Trigonal Au2Cd3 from first principles

This crystal was modelled from Au2Ag3 (R-3m) by replacing Ag by Cd.

How was it computed?
Structure relaxed by r2SCAN in our DFT code. Relaxed separately: PBEsol (our DFT code), the machine-learned potential PET-MAD-S 1.6 and r2SCAN+rVV10 (our DFT code).

Computing times, on virtual CPUs of a shared AMD EPYC server
Method | k-points | One run
r2SCAN (our DFT code) | 15×15×15 | 3.2 min on 1 CPU
r2SCAN (VASP) | 15×15×15 | not given
PBEsol (our DFT code) | 15×15×15 | 2 min on 1 CPU
r2SCAN+rVV10 (our DFT code) | 15×15×15 | 77 s on 1 CPU
MS0 (VASP) | 15×15×15 | not given
HSE06 (our DFT code) | 12×12×12 | 47 s on 16 CPUs
PET-MAD-S 1.6 | n/a | under 1 s on 1 CPU
One run is the wall time to compute the 5-atom cell from scratch, at fixed geometry with those k-points, plus any analysis of its bands, orbitals and charges, which differs between methods.

A machine-learned potential finds that this structure, once disturbed, distorts and gains at least 78 meV per atom. The density of states is a broadened average over interpolated bands, and can be 20% or more from the value at the Fermi level itself.

Where are the atoms?
The crystal is trigonal (R-3m). Its primitive cell in JSON:
{"lattice_angstrom": [[-3.0626, 0.0, 0.0], [1.5313, -2.6523, 0.0], [1.5313, 0.8841, 11.9185]], "species": ["Cd", "Cd", "Cd", "Au", "Au"], "fractional": [[0.0, 0.0, 0.0], [0.4063, 0.2031, 0.6094], [0.5937, 0.7969, 0.3906], [0.7962, 0.3981, 0.1943], [0.2038, 0.6019, 0.8057]]}

What does the calculation predict?
Method | Formation energy (eV/atom) | Volume per atom (Å³) | Density of states at E_F (states/eV per atom) | Highest phonon at Γ (cm⁻¹)
r2SCAN | −0.083 | 19.36 | 0.30 | 144
PBEsol | −0.078 | 18.70 | 0.29 | 151
PET-MAD-S 1.6 | −0.094 | 19.79 | n/a | 155
r2SCAN+rVV10 | −0.085 | 18.93 | 0.29 | n/a

It has no band gap in r2SCAN. It has none in HSE06 either.

What is known of its stability?
At 0 K, r2SCAN finds no imaginary vibration at the zone centre, though PET-MAD-S 1.6 finds almost no stiffness against one strain.